Computed properties of Ru2CoNi3Al6 (Cmmm)

The starting structure is that of RuAl (Pm-3m), with 1/2 of the Ru replaced by Ni and 1/6 of the Ru replaced by Co in one ordered arrangement.

The DFT code relaxed the cell in PBE, with the DFT code's soft PAW datasets, plane waves to 420 eV, Gaussian smearing of 0.1 eV. A copy was also relaxed with the machine-learned potential SevenNet-l3i5 and r2SCAN+rVV10.

Computing times, on virtual CPUs of a shared Intel Xeon (Granite Rapids) server
Method | k-points | One run
PBE | 8×8×6 | 97 s on 2 CPUs
r2SCAN+rVV10 | 8×8×6 | 2.7 min on 2 CPUs
SevenNet-l3i5 | n/a | under 1 s on 1 CPU
One run is the wall time to compute the 12-atom cell from scratch, at fixed geometry with those k-points, plus any analysis of its bands, orbitals and charges, which differs between methods.

The density of states is a broadened average over interpolated bands, and can be 20% or more from the value at the Fermi level itself. The properties listed below are for a state with no moment on Co or Ni.

The crystal is orthorhombic (Cmmm). Its primitive cell in extended XYZ format, in Å:
12
Lattice="2.0831 -6.247 0 2.0831 6.247 0 0 0 5.7767" pbc="T T T"
Al 2.083 -2.07 4.301
Al 0 0 4.296
Al 2.083 2.07 4.301
Al 2.083 -2.07 1.475
Al 0 0 1.481
Al 2.083 2.07 1.475
Co 2.083 0 2.888
Ni 2.083 4.203 2.888
Ni 2.083 -4.203 2.888
Ni 2.083 0 0
Ru 2.083 4.2 0
Ru 2.083 -4.2 0

At 0 K, PBE finds no imaginary vibration at the zone centre.

Property | PBE | SevenNet-l3i5 | r2SCAN+rVV10
Formation energy (eV/atom) | −0.659 | −0.700 | −0.679
Volume per atom (Å³) | 12.53 | 12.56 | 12.11
Bulk modulus (GPa) | 177 | 193 | n/a
Density of states within 0.4 eV of E_F (states/eV per atom) | 0.42 | n/a | 0.38
Shear modulus (GPa) | 93 | 56 | n/a
Debye temperature from elasticity (K) | 535 | 422 | n/a
Highest phonon at Γ (cm⁻¹) | 390 | 350 | n/a

It has no band gap in PBE.